Relaxed structures: ZrTaC2

Films of ZrTaC2 with (010) faces were cut to different thicknesses. Each has the bulk's composition, and bare surfaces. The in-plane lattice was held at the bulk's, and all atoms relaxed.

ZrTaC2 (Pmmn), relaxed in r2SCAN (VASP):
{"group": "Pmmn", "origin": 2, "cell": {"a": 3.228, "b": 4.592, "c": 6.486}, "sites": [["C", "2b", 0.25, 0.75, 0.3631], ["C", "2b", 0.25, 0.75, 0.8846], ["Ta", "2a", 0.25, 0.25, 0.8756], ["Zr", "2a", 0.25, 0.25, 0.3731]]}

ZrTaC2 (Pmmn), relaxed in PBEsol (Quantum ESPRESSO):
{"group": "Pmmn", "origin": 2, "cell": {"a": 3.204, "b": 4.553, "c": 6.438}, "sites": [["C", "2b", 0.25, 0.75, 0.3636], ["C", "2b", 0.25, 0.75, 0.8841], ["Ta", "2a", 0.25, 0.25, 0.8756], ["Zr", "2a", 0.25, 0.25, 0.3733]]}

ZrTaC2 (Pmmn), relaxed in mBEEF (VASP):
{"group": "Pmmn", "origin": 2, "cell": {"a": 3.208, "b": 4.565, "c": 6.447}, "sites": [["C", "2b", 0.25, 0.75, 0.363], ["C", "2b", 0.25, 0.75, 0.8847], ["Ta", "2a", 0.25, 0.25, 0.8761], ["Zr", "2a", 0.25, 0.25, 0.3725]]}

The (010) surface of ZrTaC2 (Pmmn), 4.6 Å film, relaxed in r2SCAN (VASP):
8
Lattice="6.4857 0 0 0 3.2284 0 0 0 15.2786" pbc="T T F"
C 2.348 0 6.48
C 5.744 0 6.514
Zr 4.031 1.614 6.499
Ta 0.837 1.614 6.665
Ta 5.649 0 8.614
Zr 2.455 0 8.78
C 0.742 1.614 8.765
C 4.138 1.614 8.799

The (010) surface of ZrTaC2 (Pmmn), 4.6 Å film, relaxed in PBEsol (Quantum ESPRESSO):
8
Lattice="6.438 0 0 0 3.2039 0 0 0 15.2786" pbc="T T F"
C 2.335 0 6.483
C 5.701 0 6.51
Zr 4.004 1.602 6.51
Ta 0.828 1.602 6.667
Ta 5.61 0 8.611
Zr 2.434 0 8.768
C 0.737 1.602 8.768
C 4.103 1.602 8.796

The (010) surface of ZrTaC2 (Pmmn), 4.6 Å film, relaxed in mBEEF (VASP):
8
Lattice="6.4476 0 0 0 3.2082 0 0 0 15.2786" pbc="T T F"
C 2.332 0 6.484
C 5.711 0 6.512
Zr 4.009 1.604 6.506
Ta 0.831 1.604 6.679
Ta 5.617 0 8.6
Zr 2.438 0 8.772
C 0.737 1.604 8.767
C 4.115 1.604 8.794

The (010) surface of ZrTaC2 (Pmmn), 6.8 Å film, relaxed in r2SCAN (VASP):
12
Lattice="6.4857 0 0 0 3.2284 0 0 0 17.5571" pbc="T T F"
C 2.34 0 6.438
C 5.746 0 6.502
Zr 4.057 1.614 6.521
Ta 0.805 1.614 6.689
Zr 2.472 0 8.779
Ta 5.65 0 8.779
C 0.769 1.614 8.779
C 4.119 1.614 8.779
Ta 0.805 1.614 10.868
Zr 4.057 1.614 11.036
C 2.34 0 11.119
C 5.746 0 11.055

The (010) surface of ZrTaC2 (Pmmn), 6.8 Å film, relaxed in PBEsol (Quantum ESPRESSO):
12
Lattice="6.438 0 0 0 3.2039 0 0 0 17.5571" pbc="T T F"
C 2.327 0 6.453
C 5.702 0 6.515
Zr 4.028 1.602 6.543
Ta 0.799 1.602 6.698
Zr 2.448 0 8.779
Ta 5.613 0 8.779
C 0.764 1.602 8.779
C 4.085 1.602 8.779
Ta 0.799 1.602 10.859
C 5.702 0 11.042
Zr 4.028 1.602 11.014
C 2.327 0 11.104

The (010) surface of ZrTaC2 (Pmmn), 6.8 Å film, relaxed in mBEEF (VASP):
12
Lattice="6.4476 0 0 0 3.2082 0 0 0 17.5571" pbc="T T F"
C 2.323 0 6.448
C 5.714 0 6.51
Zr 4.036 1.604 6.537
Ta 0.798 1.604 6.709
Zr 2.455 0 8.779
Ta 5.62 0 8.779
C 0.765 1.604 8.779
C 4.096 1.604 8.779
Ta 0.798 1.604 10.848
C 5.714 0 11.047
Zr 4.036 1.604 11.02
C 2.323 0 11.109

The (010) surface of ZrTaC2 (Pmmn), 9.1 Å film, relaxed in r2SCAN (VASP):
16
Lattice="6.4857 0 0 0 3.2284 0 0 0 19.8357" pbc="T T F"
C 2.339 0 6.446
C 5.747 0 6.505
Zr 4.056 1.614 6.499
Ta 0.798 1.614 6.686
C 4.121 1.614 8.705
Zr 2.45 0 8.802
Ta 5.662 0 8.824
C 0.763 1.614 8.755
Ta 0.823 1.614 11.012
Zr 4.036 1.614 11.034
C 2.365 0 11.131
C 5.722 0 11.08
Ta 5.687 0 13.15
Zr 2.43 0 13.337
C 0.739 1.614 13.331
C 4.147 1.614 13.39

The (010) surface of ZrTaC2 (Pmmn), 9.1 Å film, relaxed in PBEsol (Quantum ESPRESSO):
16
Lattice="6.438 0 0 0 3.2039 0 0 0 19.8357" pbc="T T F"
C 2.324 0 6.464
C 5.702 0 6.524
Zr 4.025 1.602 6.527
Ta 0.794 1.602 6.704
C 4.087 1.602 8.719
Zr 2.43 0 8.811
Ta 5.621 0 8.829
C 0.759 1.602 8.771
Ta 0.817 1.602 11.007
Zr 4.008 1.602 11.025
C 2.351 0 11.117
C 5.679 0 11.064
Ta 5.644 0 13.131
Zr 2.413 0 13.308
C 0.736 1.602 13.312
C 4.114 1.602 13.372

The (010) surface of ZrTaC2 (Pmmn), 9.1 Å film, relaxed in mBEEF (VASP):
16
Lattice="6.4476 0 0 0 3.2082 0 0 0 19.8357" pbc="T T F"
C 2.323 0 6.462
C 5.715 0 6.517
Zr 4.033 1.604 6.52
Ta 0.79 1.604 6.715
C 4.097 1.604 8.713
Zr 2.433 0 8.808
Ta 5.633 0 8.835
C 0.759 1.604 8.768
Ta 0.814 1.604 11.001
Zr 4.014 1.604 11.028
C 2.351 0 11.123
C 5.688 0 11.068
Ta 5.658 0 13.121
Zr 2.414 0 13.315
C 0.733 1.604 13.319
C 4.125 1.604 13.374
